Relaxed structures: TiPd

In TiPd, one Pd atom in 16 was replaced by Co, Cu or In. All runs used one cell of 32 atoms, in which the atoms and the lattice relaxed.

Co substituting for Pd in TiPd (P4/mmm), 1 in 16, relaxed in r2SCAN:
{"group": "I4/mmm", "cell": {"a": 7.986, "c": 15.217}, "sites": [["Co", "2b", 0, 0, 0.5], ["Pd", "2a", 0, 0, 0], ["Pd", "4c", 0, 0.5, 0], ["Pd", "4d", 0, 0.5, 0.25], ["Pd", "4e", 0, 0, 0.2474], ["Pd", "8f", 0.25, 0.25, 0.25], ["Pd", "8h", 0.25, 0.25, 0], ["Ti", "16n", 0, 0.2424, 0.3785], ["Ti", "16n", 0, 0.2522, 0.1253]]}

Co substituting for Pd in TiPd (P4/mmm), 1 in 16, relaxed in PBEsol:
{"group": "I4/mmm", "cell": {"a": 7.903, "c": 15.187}, "sites": [["Co", "2b", 0, 0, 0.5], ["Pd", "2a", 0, 0, 0], ["Pd", "4c", 0, 0.5, 0], ["Pd", "4d", 0, 0.5, 0.25], ["Pd", "4e", 0, 0, 0.2481], ["Pd", "8f", 0.25, 0.25, 0.25], ["Pd", "8h", 0.2499, 0.2499, 0.5], ["Ti", "16n", 0, 0.2431, 0.3783], ["Ti", "16n", 0, 0.2521, 0.1253]]}

Co substituting for Pd in TiPd (P4/mmm), 1 in 16, relaxed in r2SCAN+rVV10:
{"group": "I4/mmm", "cell": {"a": 7.953, "c": 15.186}, "sites": [["Co", "2b", 0, 0, 0.5], ["Pd", "2a", 0, 0, 0], ["Pd", "4c", 0, 0.5, 0], ["Pd", "4d", 0, 0.5, 0.25], ["Pd", "4e", 0, 0, 0.2476], ["Pd", "8f", 0.25, 0.25, 0.25], ["Pd", "8h", 0.25, 0.25, 0.5], ["Ti", "16n", 0, 0.2426, 0.3784], ["Ti", "16n", 0, 0.2522, 0.1253]]}

Cu substituting for Pd in TiPd (P4/mmm), 1 in 16, relaxed in r2SCAN:
{"group": "I4/mmm", "cell": {"a": 7.949, "c": 15.416}, "sites": [["Cu", "2b", 0, 0, 0.5], ["Pd", "2a", 0, 0, 0], ["Pd", "4c", 0, 0.5, 0], ["Pd", "4d", 0, 0.5, 0.25], ["Pd", "4e", 0, 0, 0.2507], ["Pd", "8f", 0.25, 0.25, 0.25], ["Pd", "8h", 0.2467, 0.2467, 0.5], ["Ti", "16n", 0, 0.2484, 0.3757], ["Ti", "16n", 0, 0.2496, 0.1251]]}

Cu substituting for Pd in TiPd (P4/mmm), 1 in 16, relaxed in PBEsol:
{"group": "I4/mmm", "cell": {"a": 7.867, "c": 15.386}, "sites": [["Cu", "2b", 0, 0, 0.5], ["Pd", "2a", 0, 0, 0], ["Pd", "4c", 0, 0.5, 0], ["Pd", "4d", 0, 0.5, 0.25], ["Pd", "4e", 0, 0, 0.2504], ["Pd", "8f", 0.25, 0.25, 0.25], ["Pd", "8h", 0.2467, 0.2467, 0.5], ["Ti", "16n", 0, 0.2485, 0.3756], ["Ti", "16n", 0, 0.2497, 0.1251]]}

Cu substituting for Pd in TiPd (P4/mmm), 1 in 16, relaxed in r2SCAN+rVV10:
{"group": "I4/mmm", "cell": {"a": 7.918, "c": 15.378}, "sites": [["Cu", "2b", 0, 0, 0.5], ["Pd", "2a", 0, 0, 0], ["Pd", "4c", 0, 0.5, 0], ["Pd", "4d", 0, 0.5, 0.25], ["Pd", "4e", 0, 0, 0.2505], ["Pd", "8f", 0.25, 0.25, 0.25], ["Pd", "8h", 0.2467, 0.2467, 0.5], ["Ti", "16n", 0, 0.2483, 0.3757], ["Ti", "16n", 0, 0.2498, 0.1251]]}

In substituting for Pd in TiPd (P4/mmm), 1 in 16, relaxed in r2SCAN:
{"group": "I4/mmm", "cell": {"a": 7.969, "c": 15.616}, "sites": [["In", "2b", 0, 0, 0.5], ["Pd", "2a", 0, 0, 0], ["Pd", "4c", 0, 0.5, 0], ["Pd", "4d", 0, 0.5, 0.25], ["Pd", "4e", 0, 0, 0.2524], ["Pd", "8f", 0.25, 0.25, 0.25], ["Pd", "8h", 0.2496, 0.2496, 0.5], ["Ti", "16n", 0, 0.2465, 0.1244], ["Ti", "16n", 0, 0.2573, 0.3712]]}

In substituting for Pd in TiPd (P4/mmm), 1 in 16, relaxed in PBEsol:
{"group": "I4/mmm", "cell": {"a": 7.89, "c": 15.559}, "sites": [["In", "2b", 0, 0, 0.5], ["Pd", "2a", 0, 0, 0], ["Pd", "4c", 0, 0.5, 0], ["Pd", "4d", 0, 0.5, 0.25], ["Pd", "4e", 0, 0, 0.252], ["Pd", "8f", 0.25, 0.25, 0.25], ["Pd", "8h", 0.2499, 0.2499, 0.5], ["Ti", "16n", 0, 0.2467, 0.1246], ["Ti", "16n", 0, 0.2571, 0.3713]]}

In substituting for Pd in TiPd (P4/mmm), 1 in 16, relaxed in r2SCAN+rVV10:
{"group": "I4/mmm", "cell": {"a": 7.937, "c": 15.577}, "sites": [["In", "2b", 0, 0, 0.5], ["Pd", "2a", 0, 0, 0], ["Pd", "4c", 0, 0.5, 0], ["Pd", "4d", 0, 0.5, 0.25], ["Pd", "4e", 0, 0, 0.2523], ["Pd", "8f", 0.25, 0.25, 0.25], ["Pd", "8h", 0.2496, 0.2496, 0.5], ["Ti", "16n", 0, 0.2466, 0.1244], ["Ti", "16n", 0, 0.2572, 0.3712]]}
